Relaxed structures: DyAgSn

Films of DyAgSn with (10-10) faces were cut to different thicknesses. Each has the bulk's composition, and bare surfaces. The in-plane lattice was held at the bulk's, and all atoms relaxed.

DyAgSn (P63mc), spin-polarized, relaxed in PBEsol (VASP):
{"group": "P6_3mc", "cell": {"a": 4.677, "c": 7.356}, "sites": [["Ag", "2b", "1/3", "2/3", 0.1908], ["Dy", "2a", 0, 0, 0.496], ["Sn", "2b", "1/3", "2/3", 0.7774]]}

DyAgSn (P63mc), spin-polarized, relaxed in r2SCAN (our DFT code):
{"group": "P6_3mc", "cell": {"a": 4.709, "c": 7.514}, "sites": [["Ag", "2b", "1/3", "2/3", 0.1868], ["Dy", "2a", 0, 0, 0.4975], ["Sn", "2b", "1/3", "2/3", 0.7799]]}

The (10-10) surface of DyAgSn (P63mc), 4.1 Å film, spin-polarized, relaxed in PBEsol (VASP):
6
Lattice="4.6772 0 0 0 7.3568 0 0 0 15.7016" pbc="T T F"
Ag 0 2.427 6.568
Sn 0 5.201 6.583
Dy 2.339 7.349 7.393
Dy 2.339 3.671 8.309
Sn 0 1.522 9.119
Ag 0 6.105 9.133

The (10-10) surface of DyAgSn (P63mc), 4.1 Å film, spin-polarized, relaxed in r2SCAN (our DFT code):
6
Lattice="4.7088 0 0 0 7.5135 0 0 0 15.7016" pbc="T T F"
Ag 0 2.517 6.537
Sn 0 5.302 6.631
Dy 2.354 7.477 7.35
Dy 2.354 3.72 8.351
Sn 0 1.545 9.071
Ag 0 6.274 9.164
